Trigonal In2GaAl9N12 from first principles

In2GaAl9N12 was modelled from GaAl3N4 (P3m1; itself made from AlN by substitution) by replacing 66.7% of the Ga by In in an ordered pattern.

Method
Structure relaxed by PBEsol in the program VASP. Also run on that structure: the hybrid HSE06@PBE (GPAW). Relaxed separately: the machine-learned potential PET-MAD-S 1.6.

Computing times, on virtual CPUs of a shared server
Method | k-points | One run
PBEsol (VASP) | 5×5×2 | not given
HSE06@PBE (GPAW) | 3×3×1 | 2.9 min on 4 CPUs
PET-MAD-S 1.6 | n/a | under 1 s on 1 CPU
One run is the wall time to compute the 24-atom cell from scratch, at fixed geometry with those k-points, plus any analysis of its bands, orbitals and charges, which differs between methods.

Structure
data_In2GaAl9N12
_symmetry_space_group_name_H-M 'P31m'
_symmetry_Int_Tables_number 157
_cell_length_a 5.516
_cell_length_b 5.516
_cell_length_c 10.311
_cell_angle_alpha 90
_cell_angle_beta 90
_cell_angle_gamma 120
loop_
_atom_site_label
_atom_site_fract_x
_atom_site_fract_y
_atom_site_fract_z
N1 0.3333 0.6667 0.5384
N2 0 0 0.5542
N3 0 0.6888 0.8277
N4 0.3333 0.6667 0.0647
N5 0 0 0.0676
N6 0 0.6685 0.3051
Al1 0 0.6696 0.4891
Al2 0.3333 0.6667 0.2497
Al3 0 0 0.2492
Al4 0 0.6702 0.0103
In1 0.3333 0.6667 0.7475
Ga1 0 0 0.7518

Properties
Property | Method and value
Band gap (eV) | PBEsol gives 2.03, HSE06@PBE gives 3.30
Formation energy (eV/atom) | PBEsol gives −1.141, PET-MAD-S 1.6 gives −1.256
Volume per atom (Å³) | PBEsol gives 11.32, PET-MAD-S 1.6 gives 11.31
Bulk modulus (GPa) | PET-MAD-S 1.6 gives 187

In PBEsol the gap is direct in this ordered cell; the valence edge is mainly N p.

Stability
At 0 K, PET-MAD-S 1.6 finds no imaginary vibration at the zone centre. Its PBEsol energy of mixing from GaAl3N4 and InAl3N4 in the P3m1 structure is −3 meV/atom.